Relaxed structures: Pt3In5Al

In Pt3In5Al, every Pt atom was replaced by Ni, Cu or Pd. Each began in the structure of Pt3In5Al, and the atoms and the lattice relaxed within its symmetry.

Cu3In5Al (P3m1), held on the lattice of Pt3In5Al, relaxed in PBEsol (Quantum ESPRESSO) (doubtful: the k-mesh, or the interpolation on it, may be too coarse):
{"group": "P3m1", "cell": {"a": 4.407, "c": 11.114}, "sites": [["Al", "1a", 0, 0, 0.9171], ["Cu", "1a", 0, 0, 0.6774], ["Cu", "1b", "1/3", "2/3", 0.9937], ["Cu", "1c", "2/3", "1/3", 0.3312], ["In", "1a", 0, 0, 0.4207], ["In", "1b", "1/3", "2/3", 0.2451], ["In", "1b", "1/3", "2/3", 0.7573], ["In", "1c", "2/3", "1/3", 0.073], ["In", "1c", "2/3", "1/3", 0.5845]]}
